Relaxed structures: Bi2O3

In Bi2O3 at 3 GPa, every Bi atom was replaced by Sb or La. Each began in the structure of Bi2O3, and the atoms and the lattice relaxed at 3 GPa within its symmetry.

Sb2O3 (P-3m1), at 3 GPa, relaxed in PBE (ABINIT):
{"group": "P-3m1", "cell": {"a": 3.797, "c": 5.666}, "sites": [["O", "1a", 0, 0, 0], ["O", "2d", "1/3", "2/3", 0.6281], ["Sb", "2d", "1/3", "2/3", 0.2417]]}

La2O3 (P-3m1), at 3 GPa, relaxed in PBE (ABINIT) (doubtful):
{"group": "P-3m1", "cell": {"a": 3.931, "c": 6.098}, "sites": [["La", "2d", "1/3", "2/3", 0.2453], ["O", "1a", 0, 0, 0], ["O", "2d", "1/3", "2/3", 0.6465]]}
